Relaxed structures: KLaHf2O6

In KLaHf2O6, every La atom was replaced by Sc, Ti or Bi. Each began in the structure of KLaHf2O6, and the atoms and the lattice relaxed within its symmetry.

KScHf2O6 (Amm2), unstable to distortion according to a learned potential, relaxed in r2SCAN (VASP):
{"group": "Amm2", "cell": {"a": 8.136, "b": 5.659, "c": 5.918}, "sites": [["Hf", "4c", 0.2489, 0, 0.5019], ["K", "2a", 0, 0, 0.0064], ["O", "2a", 0, 0, 0.496], ["O", "2b", 0.5, 0, 0.4622], ["O", "8f", 0.2859, 0.2291, 0.2154], ["Sc", "2b", 0.5, 0, 0.1297]]}

KBiHf2O6 (Amm2), unstable to distortion according to a learned potential, relaxed in r2SCAN (VASP):
{"group": "Amm2", "cell": {"a": 8.236, "b": 5.764, "c": 5.904}, "sites": [["Bi", "2b", 0.5, 0, 0.094], ["Hf", "4c", 0.2442, 0, 0.5033], ["K", "2a", 0, 0, 0.0045], ["O", "2a", 0, 0, 0.4961], ["O", "2b", 0.5, 0, 0.4604], ["O", "8f", 0.2733, 0.2356, 0.2246]]}
